Relaxed structures: HfC

In HfC, every C atom was replaced by B or N. Each began in the structure of HfC, and the atoms and the lattice relaxed within its symmetry.

HfB (Fm-3m), relaxed in LDA (VASP):
{"group": "Fm-3m", "cell": {"a": 4.759}, "sites": [["B", "4b", 0, 0, 0.5], ["Hf", "4a", 0, 0, 0]]}

HfN (Fm-3m), held on the lattice of HfC, relaxed in LDA (VASP):
{"group": "Fm-3m", "cell": {"a": 4.578}, "sites": [["Hf", "4a", 0, 0, 0], ["N", "4b", 0, 0, 0.5]]}
